Crystal record: Ni2PCl (P-4m2)

Ni2PCl was built from Co2PCl (C2; itself made from CuO by substitution) by replacing Co by Ni.

Method
The geometry is from PBE (VASP, 450 eV cutoff) under symmetry constraints. Values from the machine-learned potential PET-OMat-S follow a separate relaxation.

Computing times, on virtual CPUs of a shared server
Method | k-points | One run
PBE (VASP) | 13×13×6 | 82 s on 1 CPU
PET-OMat-S | n/a | under 1 s on 1 CPU
One run is the wall time to compute the 4-atom cell from scratch, at fixed geometry with those k-points, plus any analysis of its bands, orbitals and charges, which differs between methods.

The properties listed below are for a state with no moment on Ni. The formation energy's elemental references include orthorhombic P.

Structure
The crystal is tetragonal (P-4m2). Its primitive cell in extended XYZ format, in Å:
4
Lattice="2.1974 -2.1978 0.0395 2.1974 2.1978 0.0395 -0.1186 0 6.5914" pbc="T T T"
P 2.197 0 0.04
Cl 2.138 0 3.335
Ni 1.072 -1.099 1.524
Ni 1.007 1.099 5.107

Ni has 2 Cl at 2.37 and 2 P at 2.16 Å.

Stability
At 0 K, PET-OMat-S finds no imaginary vibration in a supercell of 16 atoms.

Properties
Method | Formation energy (eV/atom) | Volume per atom (Å³) | Bulk modulus (GPa)
PBE | −0.235 | 15.92 | n/a
PET-OMat-S | −0.283 | 15.70 | 78

It has no band gap in PBE.